Orthorhombic Pd4CdAg2 from first principles

This crystal was modelled from Pd4Ag3 (Immm) by replacing 33.3% of the Ag by Hg in an ordered pattern, then replacing Hg by Cd.

Method
The DFT code relaxed the cell in r2SCAN, with the DFT code's soft PAW datasets, plane waves to 500 eV, Gaussian smearing of 0.1 eV. A copy was also relaxed with the hybrid HSE06, PBEsol and the machine-learned potential SevenNet-0.

Computing times, on virtual CPUs of a shared AMD EPYC server
Method | k-points | One run
r2SCAN | 13×13×13 | 2.6 min on 2 CPUs
PBEsol | 13×13×13 | 65 s on 2 CPUs
HSE06 | 11×11×11 | 63 s on 16 CPUs
SevenNet-0 | n/a | under 1 s on 1 CPU
PBEsol+DMFT (w2dynamics) | 12×12×12 | not given
One run is the wall time to compute the 7-atom cell from scratch, at fixed geometry with those k-points, plus any analysis of its bands, orbitals and charges, which differs between methods. DMFT's k-points and times are for primitive cells, which can have fewer atoms, and one run covers its bands and all the iterations of its loop.

HSE06 tends to make a metal's bands too wide and its moments too large, so a GGA is often nearer to measurement. The density of states is a broadened average over interpolated bands, and can be 20% or more from the value at the Fermi level itself.

Structure
The crystal is orthorhombic (Immm). Its primitive cell in extended XYZ format, in Å:
7
Lattice="-2.9228 0 0 0 3.8148 0 1.4614 -1.9074 -10.1127" pbc="T T T"
Pd -1.461 1.907 -4.356
Pd 0 0 -5.756
Pd -1.461 1.907 -1.458
Pd 0 0 -8.655
Cd 0 0 0
Ag -1.461 1.907 -7.176
Ag 0 0 -2.936

Properties
Method | Formation energy (eV/atom) | Volume per atom (Å³) | Bulk modulus (GPa) | Density of states at E_F (states/eV per atom)
r2SCAN | −0.185 | 16.11 | n/a | 0.53
HSE06 | −0.256 | 16.31 | n/a | 0.24
PBEsol | −0.149 | 15.64 | n/a | 0.61
SevenNet-0 | −0.162 | 16.75 | 122 | n/a

It has no band gap in r2SCAN, and the states at the Fermi level are mainly Pd d. It has none in HSE06 either. Dynamical mean-field theory (PBEsol+DMFT in w2dynamics; U = 5.1 eV and J = 0.7 eV on Pd d) describes the paramagnet at 600 K. Such results depend on U and J. The paramagnet is a Fermi liquid. It has a mass enhancement of 1.0 and no large unscreened d moment.

Stability
At 0 K, SevenNet-0 finds no imaginary vibration in a supercell of 56 atoms.